Relaxed structures: NiMn

In NiMn, a fraction x of the Ni atoms was replaced by Co. Every composition used one cell of 8 atoms with 4 of these sites, and the atoms and the lattice relaxed.

CoNi3Mn4 (Im-3m), spin-polarized, relaxed in HSE06:
{"group": "Im-3m", "cell": {"a": 5.873}, "sites": [["Co", "2a", 0, 0, 0], ["Mn", "8c", 0.25, 0.25, 0.25], ["Ni", "6b", 0, 0, 0.5]]}

CoNiMn2 (P4/mmm), spin-polarized, relaxed in HSE06:
{"group": "P4/mmm", "cell": {"a": 4.138, "c": 2.91}, "sites": [["Co", "1b", 0, 0, 0.5], ["Mn", "2f", 0, 0.5, 0], ["Ni", "1d", 0.5, 0.5, 0.5]]}

Co3NiMn4 (Im-3m), spin-polarized, relaxed in HSE06:
{"group": "Im-3m", "cell": {"a": 5.911}, "sites": [["Co", "6b", 0, 0, 0.5], ["Mn", "8c", 0.25, 0.25, 0.25], ["Ni", "2a", 0, 0, 0]]}
